Relaxed structures: Ga2AlN3

Biaxial strain was applied to Ga2AlN3 in the (110) plane. Positive strain is tensile. Indices refer to the conventional cell of the ordered crystal (I-4m2). On the cubic axes of the simpler crystal in which Al and Ga aren't told apart, (110) is of the type {100}. The atoms and the rest of the lattice relaxed, so that the only stress is the imposed one.

Ga2AlN3 (I-4m2), relaxed in mBEEF (VASP):
{"group": "I-4m2", "cell": {"a": 3.147, "c": 13.29}, "sites": [["Al", "2a", 0, 0, 0], ["Ga", "4e", 0, 0, 0.3361], ["N", "2d", 0, 0.5, 0.75], ["N", "4f", 0, 0.5, 0.0783]]}

Ga2AlN3 (I-4m2), relaxed in MS2 (GPAW):
{"group": "I-4m2", "cell": {"a": 3.183, "c": 13.462}, "sites": [["Al", "2a", 0, 0, 0], ["Ga", "4e", 0, 0, 0.336], ["N", "2d", 0, 0.5, 0.75], ["N", "4f", 0, 0.5, 0.0769]]}

Ga2AlN3 (I-4m2), relaxed in PBEsol+D3(BJ) (SIESTA):
{"group": "I-4m2", "cell": {"a": 3.149, "c": 13.319}, "sites": [["Al", "2a", 0, 0, 0], ["Ga", "4e", 0, 0, 0.3353], ["N", "2d", 0, 0.5, 0.75], ["N", "4f", 0, 0.5, 0.0788]]}

Ga2AlN3 (I-4m2), -0.75% biaxial strain in the (110) plane, relaxed in r2SCAN (VASP):
{"group": "F222", "cell": {"a": 4.43, "b": 4.499, "c": 13.253}, "sites": [["Al", "4a", 0, 0, 0], ["Ga", "8g", 0, 0, 0.3354], ["N", "4c", 0.25, 0.25, 0.25], ["N", "8h", 0.25, 0.25, 0.5784]]}

Ga2AlN3 (I-4m2), -0.75% biaxial strain in the (110) plane, relaxed in PBEsol (Quantum ESPRESSO):
{"group": "F222", "cell": {"a": 4.431, "b": 4.5, "c": 13.248}, "sites": [["Al", "4a", 0, 0, 0], ["Ga", "8g", 0, 0, 0.3352], ["N", "4c", 0.25, 0.25, 0.25], ["N", "8h", 0.25, 0.25, 0.579]]}

Ga2AlN3 (I-4m2), -0.75% biaxial strain in the (110) plane, relaxed in LDA (GPAW):
{"group": "F222", "cell": {"a": 4.433, "b": 4.505, "c": 13.251}, "sites": [["Al", "4a", 0, 0, 0], ["Ga", "8g", 0, 0, 0.3358], ["N", "4c", 0.25, 0.25, 0.25], ["N", "8h", 0.25, 0.25, 0.5774]]}

Ga2AlN3 (I-4m2), -0.75% biaxial strain in the (110) plane, relaxed in mBEEF (VASP):
{"group": "F222", "cell": {"a": 4.416, "b": 4.496, "c": 13.194}, "sites": [["Al", "4a", 0, 0, 0], ["Ga", "8g", 0, 0, 0.3359], ["N", "4c", 0.25, 0.25, 0.25], ["N", "8h", 0.25, 0.25, 0.5784]]}

Ga2AlN3 (I-4m2), -0.75% biaxial strain in the (110) plane, relaxed in MS2 (GPAW):
{"group": "F222", "cell": {"a": 4.468, "b": 4.54, "c": 13.361}, "sites": [["Al", "4a", 0, 0, 0], ["Ga", "8g", 0, 0, 0.336], ["N", "4c", 0.25, 0.25, 0.25], ["N", "8h", 0.25, 0.25, 0.5768]]}

Ga2AlN3 (I-4m2), -0.75% biaxial strain in the (110) plane, relaxed in PBEsol+D3(BJ) (SIESTA):
{"group": "F222", "cell": {"a": 4.42, "b": 4.489, "c": 13.219}, "sites": [["Al", "4a", 0, 0, 0], ["Ga", "8g", 0, 0, 0.3353], ["N", "4c", 0.25, 0.25, 0.25], ["N", "8h", 0.25, 0.25, 0.5788]]}

Ga2AlN3 (I-4m2), -1.5% biaxial strain in the (110) plane, relaxed in r2SCAN (VASP):
{"group": "F222", "cell": {"a": 4.396, "b": 4.533, "c": 13.153}, "sites": [["Al", "4a", 0, 0, 0], ["Ga", "8g", 0, 0, 0.3355], ["N", "4c", 0.25, 0.25, 0.25], ["N", "8h", 0.25, 0.25, 0.5784]]}

Ga2AlN3 (I-4m2), -1.5% biaxial strain in the (110) plane, relaxed in PBEsol (Quantum ESPRESSO):
{"group": "F222", "cell": {"a": 4.397, "b": 4.535, "c": 13.147}, "sites": [["Al", "4a", 0, 0, 0], ["Ga", "8g", 0, 0, 0.3352], ["N", "4c", 0.25, 0.25, 0.25], ["N", "8h", 0.25, 0.25, 0.5789]]}

Ga2AlN3 (I-4m2), -1.5% biaxial strain in the (110) plane, relaxed in LDA (GPAW):
{"group": "F222", "cell": {"a": 4.4, "b": 4.542, "c": 13.151}, "sites": [["Al", "4a", 0, 0, 0], ["Ga", "8g", 0, 0, 0.3359], ["N", "4c", 0.25, 0.25, 0.25], ["N", "8h", 0.25, 0.25, 0.5773]]}

Ga2AlN3 (I-4m2), -1.5% biaxial strain in the (110) plane, relaxed in mBEEF (VASP):
{"group": "F222", "cell": {"a": 4.383, "b": 4.528, "c": 13.095}, "sites": [["Al", "4a", 0, 0, 0], ["Ga", "8g", 0, 0, 0.3356], ["N", "4c", 0.25, 0.25, 0.25], ["N", "8h", 0.25, 0.25, 0.5786]]}

Ga2AlN3 (I-4m2), -1.5% biaxial strain in the (110) plane, relaxed in MS2 (GPAW):
{"group": "F222", "cell": {"a": 4.434, "b": 4.577, "c": 13.26}, "sites": [["Al", "4a", 0, 0, 0], ["Ga", "8g", 0, 0, 0.3361], ["N", "4c", 0.25, 0.25, 0.25], ["N", "8h", 0.25, 0.25, 0.5767]]}

Ga2AlN3 (I-4m2), -1.5% biaxial strain in the (110) plane, relaxed in PBEsol+D3(BJ) (SIESTA):
{"group": "F222", "cell": {"a": 4.386, "b": 4.524, "c": 13.119}, "sites": [["Al", "4a", 0, 0, 0], ["Ga", "8g", 0, 0, 0.3354], ["N", "4c", 0.25, 0.25, 0.25], ["N", "8h", 0.25, 0.25, 0.5787]]}

Ga2AlN3 (I-4m2), -2.25% biaxial strain in the (110) plane, relaxed in r2SCAN (VASP):
{"group": "F222", "cell": {"a": 4.363, "b": 4.566, "c": 13.053}, "sites": [["Al", "4a", 0, 0, 0], ["Ga", "8g", 0, 0, 0.3355], ["N", "4c", 0.25, 0.25, 0.25], ["N", "8h", 0.25, 0.25, 0.5783]]}

Ga2AlN3 (I-4m2), -2.25% biaxial strain in the (110) plane, relaxed in PBEsol (Quantum ESPRESSO):
{"group": "F222", "cell": {"a": 4.364, "b": 4.57, "c": 13.047}, "sites": [["Al", "4a", 0, 0, 0], ["Ga", "8g", 0, 0, 0.3353], ["N", "4c", 0.25, 0.25, 0.25], ["N", "8h", 0.25, 0.25, 0.5789]]}

Ga2AlN3 (I-4m2), -2.25% biaxial strain in the (110) plane, relaxed in LDA (GPAW):
{"group": "F222", "cell": {"a": 4.366, "b": 4.578, "c": 13.051}, "sites": [["Al", "4a", 0, 0, 0], ["Ga", "8g", 0, 0, 0.3359], ["N", "4c", 0.25, 0.25, 0.25], ["N", "8h", 0.25, 0.25, 0.5772]]}

Ga2AlN3 (I-4m2), -2.25% biaxial strain in the (110) plane, relaxed in mBEEF (VASP):
{"group": "F222", "cell": {"a": 4.35, "b": 4.557, "c": 12.995}, "sites": [["Al", "4a", 0, 0, 0], ["Ga", "8g", 0, 0, 0.335], ["N", "4c", 0.25, 0.25, 0.25], ["N", "8h", 0.25, 0.25, 0.5789]]}

Ga2AlN3 (I-4m2), -2.25% biaxial strain in the (110) plane, relaxed in MS2 (GPAW):
{"group": "F222", "cell": {"a": 4.401, "b": 4.613, "c": 13.159}, "sites": [["Al", "4a", 0, 0, 0], ["Ga", "8g", 0, 0, 0.3361], ["N", "4c", 0.25, 0.25, 0.25], ["N", "8h", 0.25, 0.25, 0.5766]]}

Ga2AlN3 (I-4m2), -2.25% biaxial strain in the (110) plane, relaxed in PBEsol+D3(BJ) (SIESTA):
{"group": "F222", "cell": {"a": 4.353, "b": 4.558, "c": 13.02}, "sites": [["Al", "4a", 0, 0, 0], ["Ga", "8g", 0, 0, 0.3354], ["N", "4c", 0.25, 0.25, 0.25], ["N", "8h", 0.25, 0.25, 0.5787]]}

Ga2AlN3 (I-4m2), -2.25% biaxial strain in the (110) plane, other dimensions held, relaxed in r2SCAN (VASP):
{"group": "F222", "cell": {"a": 4.363, "b": 4.463, "c": 13.053}, "sites": [["Al", "4a", 0, 0, 0], ["Ga", "8g", 0, 0, 0.3355], ["N", "4c", 0.25, 0.25, 0.25], ["N", "8h", 0.25, 0.25, 0.5784]]}

Ga2AlN3 (I-4m2), -2.25% biaxial strain in the (110) plane, other dimensions held, relaxed in PBEsol (Quantum ESPRESSO):
{"group": "F222", "cell": {"a": 4.364, "b": 4.464, "c": 13.047}, "sites": [["Al", "4a", 0, 0, 0], ["Ga", "8g", 0, 0, 0.3353], ["N", "4c", 0.25, 0.25, 0.25], ["N", "8h", 0.25, 0.25, 0.5789]]}

Ga2AlN3 (I-4m2), -2.25% biaxial strain in the (110) plane, other dimensions held, relaxed in LDA (GPAW):
{"group": "F222", "cell": {"a": 4.366, "b": 4.467, "c": 13.051}, "sites": [["Al", "4a", 0, 0, 0], ["Ga", "8g", 0, 0, 0.336], ["N", "4c", 0.25, 0.25, 0.25], ["N", "8h", 0.25, 0.25, 0.5771]]}

Ga2AlN3 (I-4m2), -2.25% biaxial strain in the (110) plane, other dimensions held, relaxed in mBEEF (VASP):
{"group": "F222", "cell": {"a": 4.35, "b": 4.45, "c": 12.995}, "sites": [["Al", "4a", 0, 0, 0], ["Ga", "8g", 0, 0, 0.3353], ["N", "4c", 0.25, 0.25, 0.25], ["N", "8h", 0.25, 0.25, 0.5788]]}

Ga2AlN3 (I-4m2), -2.25% biaxial strain in the (110) plane, other dimensions held, relaxed in MS2 (GPAW):
{"group": "F222", "cell": {"a": 4.401, "b": 4.502, "c": 13.159}, "sites": [["Al", "4a", 0, 0, 0], ["Ga", "8g", 0, 0, 0.3362], ["N", "4c", 0.25, 0.25, 0.25], ["N", "8h", 0.25, 0.25, 0.5766]]}

Ga2AlN3 (I-4m2), -2.25% biaxial strain in the (110) plane, other dimensions held, relaxed in PBEsol+D3(BJ) (SIESTA):
{"group": "F222", "cell": {"a": 4.353, "b": 4.453, "c": 13.02}, "sites": [["Al", "4a", 0, 0, 0], ["Ga", "8g", 0, 0, 0.3354], ["N", "4c", 0.25, 0.25, 0.25], ["N", "8h", 0.25, 0.25, 0.5787]]}
